Relaxed structures: GaInN2

Biaxial strain was applied to GaInN2 in the (0001) plane. Positive strain is tensile. Indices refer to the conventional cell of the ordered crystal (R-3m). The atoms and the rest of the lattice relaxed, so that the only stress is the imposed one.

GaInN2 (R-3m), -1.2% biaxial strain in the (0001) plane, relaxed in PBEsol (VASP):
{"group": "R-3m", "cell": {"a": 3.1, "c": 15.539}, "sites": [["Ga", "3b", 0, 0, 0.5], ["In", "3a", 0, 0, 0], ["N", "6c", 0, 0, 0.2419]]}

GaInN2 (R-3m), -2.4% biaxial strain in the (0001) plane, relaxed in PBEsol (VASP):
{"group": "R-3m", "cell": {"a": 3.063, "c": 15.629}, "sites": [["Ga", "3b", 0, 0, 0.5], ["In", "3a", 0, 0, 0], ["N", "6c", 0, 0, 0.2417]]}

GaInN2 (R-3m), -3.6% biaxial strain in the (0001) plane, relaxed in PBEsol (VASP):
{"group": "R-3m", "cell": {"a": 3.025, "c": 15.721}, "sites": [["Ga", "3b", 0, 0, 0.5], ["In", "3a", 0, 0, 0], ["N", "6c", 0, 0, 0.2416]]}

GaInN2 (R-3m), -3.6% biaxial strain in the (0001) plane, other dimensions held, relaxed in PBEsol (VASP):
{"group": "R-3m", "cell": {"a": 3.025, "c": 15.452}, "sites": [["Ga", "3b", 0, 0, 0.5], ["In", "3a", 0, 0, 0], ["N", "6c", 0, 0, 0.2416]]}
